Computed properties of Fe6ZnSi (P-6m2)

Fe6ZnSi was built from Fe6GaGe (P-6m2) by replacing Ge by Si, then replacing Ga by Zn.

Method
We optimised the atoms and lattice with plane-wave PBEsol in VASP, keeping the symmetry. We then ran MS2 (GPAW) on the result. For comparison we relaxed it with the machine-learned potential PET-OMat-S.

Computing times, on virtual CPUs of a shared Intel Xeon server
Method | k-points | One run
PBEsol (VASP) | 9×9×10 | not given
MS2 (GPAW) | 9×9×10 | 3.2 min on 8 CPUs
PET-OMat-S | n/a | under 1 s on 1 CPU
PBEsol+DMFT (w2dynamics) | 12×12×12 | not given
One run is the wall time to compute the 8-atom cell from scratch, at fixed geometry with those k-points, plus any analysis of its bands, orbitals and charges, which differs between methods. DMFT's k-points and times are for primitive cells, which can have fewer atoms, and one run covers its bands and all the iterations of its loop.

The anisotropy is the energy with the spins across an axis, as a mean over such directions, less that with them along it. Here that axis is the crystal's main axis of symmetry. It is the spin-orbit part alone, with no dipolar or shape energy, for a perfectly ordered crystal at 0 K, from the magnetic force theorem on a finer k-mesh than the one listed (in the first method, 15×15×16). In tests on 17 metals, PBEsol gave the measured sign for 16, but came within a factor of two for only 10. The spins were started parallel, and another order may lie lower.

Structure
The crystal is hexagonal (P-6m2). Its primitive cell in extended XYZ format, in Å:
8
Lattice="-2.5115 4.35 0 -2.5115 -4.35 0 0 0 4.0694" pbc="T T T"
Fe -2.511 0.032 0
Fe -3.74 2.159 0
Fe -1.283 2.159 0
Fe -2.511 2.852 2.035
Fe -1.297 0.749 2.035
Fe -3.726 0.749 2.035
Zn 0 0 0
Si -2.511 -1.45 2.035

Properties
Property | PBEsol | PET-OMat-S | MS2
Formation energy (eV/atom) | −0.136 | −0.116 | n/a
Spin moment per atom (μB) | 1.51 | n/a | 1.65
Volume per atom (Å³) | 11.11 | 11.72 | n/a
Magnetocrystalline anisotropy (positive for an easy axis), in meV/atom | −0.108 | n/a | n/a

It has no band gap in PBEsol, and the states at the Fermi level are mainly Fe d. Dynamical mean-field theory (PBEsol+DMFT in w2dynamics; U = 6.6 eV and J = 0.82 eV on Fe d) describes the paramagnet at 600 K. Such results depend on U and J. The paramagnet is a metal whose quasiparticles are damped, so its mass enhancement is rough. It has a mass enhancement of 3.3 and unscreened d moments of up to 1.3 μB.

Stability
At 0 K, PET-OMat-S finds no imaginary vibration in a supercell of 64 atoms.